Crystal record: Ba5ScMn2O10 (I4/mmm)

The starting structure is that of Sr5Ni2BiO10 (I4/mmm), with Ni replaced by Mn, Bi replaced by Sc, and Sr replaced by Ba.

VASP relaxed the atoms and the lattice in PBE+U, with PBE PAW potentials (O, Sc_sv, Mn_pv, Ba_sv_GW), a 520 eV cutoff, Gaussian smearing of 0.05 eV, U = 3.9 eV on Mn d and 4×4×4 k-points along the computed cell's own vectors. r2SCAN was run once at that geometry, with no U, from the same starting spins. The spins are collinear and spin–orbit coupling is left out, so no moment has an orbital part. An atom's moment is the part within a sphere round it, so the atoms' moments needn't add up to the cell's. In a test, such moments on V to Ni lay typically 0.2 to 0.4 μB from measured ordered moments. In a test, a search of spin orders like the one below ended with antiparallel spins for three in four known antiferromagnets, and with parallel ones for seven in eight ferromagnets.

Computing times, on virtual CPUs of a shared server
Method | k-points | Work | Runs | Total CPU time
PBE+U (VASP) | 4×4×4 | 1 cell of 18 atoms, relaxed | 4 | 1.7 h
r2SCAN (VASP) | 4×4×4 | 1 cell of 18 atoms, fixed geometry | 1 | 49 min
A total includes any relaxation, mostly from another method's geometry, and further runs for band edges, spin states, other properties or references, whose cells and meshes can differ.

A machine-learned potential finds that the relaxed structure, once disturbed, distorts and gains about 88 meV per atom or more. In a metal, r2SCAN tends to overstate moments. The PBE+U formation energy is against the pure elements, each relaxed by the same method but with no U on Mn. It includes the fitted corrections of Wang et al. (2021) that the Materials Project uses: −0.687 eV for each O and −1.668 eV for each Mn. In a test on known compounds, such values lay typically 0.05 eV per atom from measured enthalpies, and over 0.18 in one case of ten. It doesn't show whether the crystal is stable against other compounds.

Property | Method and value
Net spin moment of the 18-atom cell | PBE+U gives 7.00 μB, r2SCAN gives 6.99 μB
Formation energy | PBE+U gives −2.750 eV/atom
Volume | PBE+U gives 16.12 Å³ per atom

In PBE+U the state given has parallel spins, and no gap or one of under 0.1 eV. Its spins started with sizes of 5 μB on Mn. The crystal was first relaxed from a start with parallel spins, and one other pattern of signs was then tried at that geometry. The first state is the one given. The other had antiparallel spins that cancel, and lay 181 meV per atom of Mn above it. An order that wasn't tried may lie lower. The relaxation kept the symmetry of the atoms and their starting spins. Any distortions of under 0.02 Å were then averaged out.

The crystal is tetragonal, I4/mmm (No. 139), with a = 5.512 Å, c = 19.102 Å. These and the sites are of the conventional cell, and the computed one has 18 atoms.

Element | Site | Position | Spin moment in PBE+U (μB) | Spin moment in r2SCAN (μB)
O | 8f | 1/4, 1/4, 1/4 | −0.07 | 0.01
O | 4e | 0, 0, 0.1393 | −0.09 | −0.02
O | 4e | 0, 0, 0.3960 | −0.01 | 0.00
O | 4c | 0, 1/2, 0 | 0.00 | 0.00
Sc | 2b | 0, 0, 1/2 | 0.00 | 0.00
Mn | 4e | 0, 0, 0.2410 | 3.63 | 3.36
Ba | 2a | 0, 0, 0 | −0.01 | 0.00
Ba | 8g | 0, 1/2, 0.1432 | 0.00 | 0.00